Relaxed structures: BiSbSTe2

In BiSbSTe2, every Bi atom was replaced by Sc, As or In. Each began in the structure of BiSbSTe2, and the atoms and the lattice relaxed within its symmetry.

BiSbSTe2 (Imm2), unstable to distortion according to a learned potential, relaxed in r2SCAN (VASP):
{"group": "Imm2", "cell": {"a": 4.262, "b": 6.249, "c": 22.869}, "sites": [["Bi", "2b", 0, 0.5, 0.1065], ["Bi", "2b", 0, 0.5, 0.7072], ["S", "2a", 0, 0, 0.3145], ["S", "2a", 0, 0, 0.6843], ["Sb", "2b", 0, 0.5, 0.3005], ["Sb", "2b", 0, 0.5, 0.8898], ["Te", "2a", 0, 0, 0.1151], ["Te", "2a", 0, 0, 0.4942], ["Te", "2a", 0, 0, 0.8887], ["Te", "2b", 0, 0.5, 0.4992]]}

ScSbSTe2 (Imm2), unstable to distortion according to a learned potential, relaxed in r2SCAN (VASP):
{"group": "Imm2", "cell": {"a": 3.933, "b": 5.372, "c": 29.254}, "sites": [["S", "2a", 0, 0, 0.2537], ["S", "2a", 0, 0, 0.6854], ["Sb", "2b", 0, 0.5, 0.2859], ["Sb", "2b", 0, 0.5, 0.9734], ["Sc", "2b", 0, 0.5, 0.1298], ["Sc", "2b", 0, 0.5, 0.6977], ["Te", "2a", 0, 0, 0.1207], ["Te", "2a", 0, 0, 0.5485], ["Te", "2a", 0, 0, 0.8552], ["Te", "2b", 0, 0.5, 0.4498]]}

InSbSTe2 (Imm2), unstable to distortion according to a learned potential, relaxed in r2SCAN (VASP) (doubtful: it relaxed to a cell whose proportions differ from the given one's by over 8%):
{"group": "Imm2", "cell": {"a": 4.156, "b": 5.997, "c": 23.856}, "sites": [["In", "2b", 0, 0.5, 0.1322], ["In", "2b", 0, 0.5, 0.7106], ["S", "2a", 0, 0, 0.2882], ["S", "2a", 0, 0, 0.7061], ["Sb", "2b", 0, 0.5, 0.2963], ["Sb", "2b", 0, 0.5, 0.8878], ["Te", "2a", 0, 0, 0.122], ["Te", "2a", 0, 0, 0.4756], ["Te", "2a", 0, 0, 0.8851], ["Te", "2b", 0, 0.5, 0.4961]]}

InSbSTe2 (Imm2), held on the lattice of BiSbSTe2, relaxed in PBEsol (VASP):
{"group": "Imm2", "cell": {"a": 4.138, "b": 6.163, "c": 22.582}, "sites": [["In", "2b", 0, 0.5, 0.1197], ["In", "2b", 0, 0.5, 0.7108], ["S", "2a", 0, 0, 0.2944], ["S", "2a", 0, 0, 0.7009], ["Sb", "2b", 0, 0.5, 0.2916], ["Sb", "2b", 0, 0.5, 0.8903], ["Te", "2a", 0, 0, 0.1155], ["Te", "2a", 0, 0, 0.4869], ["Te", "2a", 0, 0, 0.887], ["Te", "2b", 0, 0.5, 0.5031]]}

InSbSTe2 (Imm2), held on the lattice of BiSbSTe2, relaxed in r2SCAN (VASP):
{"group": "Imm2", "cell": {"a": 4.264, "b": 6.248, "c": 22.863}, "sites": [["In", "2b", 0, 0.5, 0.1263], ["In", "2b", 0, 0.5, 0.71], ["S", "2a", 0, 0, 0.2921], ["S", "2a", 0, 0, 0.7014], ["Sb", "2b", 0, 0.5, 0.2941], ["Sb", "2b", 0, 0.5, 0.8899], ["Te", "2a", 0, 0, 0.119], ["Te", "2a", 0, 0, 0.4815], ["Te", "2a", 0, 0, 0.885], ["Te", "2b", 0, 0.5, 0.5006]]}
